Relaxed structures: WSiGe

In WSiGe, one Si atom in 12 was replaced by Ga, As or Sb. All runs used one cell of 36 atoms, in which the atoms and the lattice relaxed.

Ga substituting for Si in WSiGe (Cmmm), 1 in 12, relaxed in LDA:
{"group": "Imm2", "cell": {"a": 9.154, "b": 13.742, "c": 7.973}, "sites": [["Ga", "2a", 0, 0, 0.584], ["Ge", "4c", 0.2499, 0, 0.0835], ["Ge", "4c", 0.25, 0, 0.4158], ["Ge", "8e", 0.2489, 0.1659, 0.5845], ["Ge", "8e", 0.2499, 0.3331, 0.4168], ["Si", "2a", 0, 0, 0.9073], ["Si", "2b", 0, 0.5, 0.0884], ["Si", "2b", 0, 0.5, 0.412], ["Si", "4d", 0, 0.1668, 0.4104], ["Si", "4d", 0, 0.1669, 0.0879], ["Si", "4d", 0, 0.3332, 0.9122], ["Si", "4d", 0, 0.3336, 0.5888], ["W", "2a", 0, 0, 0.244], ["W", "2b", 0, 0.5, 0.7502], ["W", "4c", 0.2452, 0.5, 0.2525], ["W", "4d", 0, 0.1695, 0.753], ["W", "4d", 0, 0.333, 0.2501], ["W", "8e", 0.25, 0.3333, 0.7502]]}

As substituting for Si in WSiGe (Cmmm), 1 in 12, relaxed in LDA:
{"group": "Imm2", "cell": {"a": 9.163, "b": 13.754, "c": 7.98}, "sites": [["As", "2a", 0, 0, 0.5885], ["Ge", "4c", 0.2453, 0.5, 0.9136], ["Ge", "4c", 0.25, 0.5, 0.5836], ["Ge", "8e", 0.2498, 0.3333, 0.084], ["Ge", "8e", 0.2499, 0.3333, 0.4163], ["Si", "2a", 0, 0, 0.9197], ["Si", "2b", 0, 0.5, 0.0888], ["Si", "2b", 0, 0.5, 0.4125], ["Si", "4d", 0, 0.167, 0.0882], ["Si", "4d", 0, 0.1705, 0.4084], ["Si", "4d", 0, 0.3334, 0.912], ["Si", "4d", 0, 0.3335, 0.5889], ["W", "2a", 0, 0, 0.2479], ["W", "2b", 0, 0.5, 0.749], ["W", "4c", 0.2495, 0.5, 0.2499], ["W", "4d", 0, 0.1674, 0.7508], ["W", "4d", 0, 0.3343, 0.2497], ["W", "8e", 0.2498, 0.1667, 0.2505]]}

Sb substituting for Si in WSiGe (Cmmm), 1 in 12, relaxed in LDA:
{"group": "Imm2", "cell": {"a": 9.204, "b": 13.805, "c": 8.016}, "sites": [["Ge", "4c", 0.2405, 0.5, 0.9113], ["Ge", "4c", 0.2499, 0, 0.0833], ["Ge", "8e", 0.2494, 0.3329, 0.0849], ["Ge", "8e", 0.2497, 0.3331, 0.4168], ["Sb", "2a", 0, 0, 0.5828], ["Si", "2a", 0, 0, 0.9208], ["Si", "2b", 0, 0.5, 0.0899], ["Si", "2b", 0, 0.5, 0.414], ["Si", "4d", 0, 0.1675, 0.0874], ["Si", "4d", 0, 0.1732, 0.4051], ["Si", "4d", 0, 0.334, 0.9127], ["Si", "4d", 0, 0.3341, 0.5894], ["W", "2a", 0, 0, 0.242], ["W", "2b", 0, 0.5, 0.7479], ["W", "4c", 0.2445, 0.5, 0.2532], ["W", "4d", 0, 0.1708, 0.7544], ["W", "4d", 0, 0.3346, 0.2494], ["W", "8e", 0.25, 0.1666, 0.2508]]}
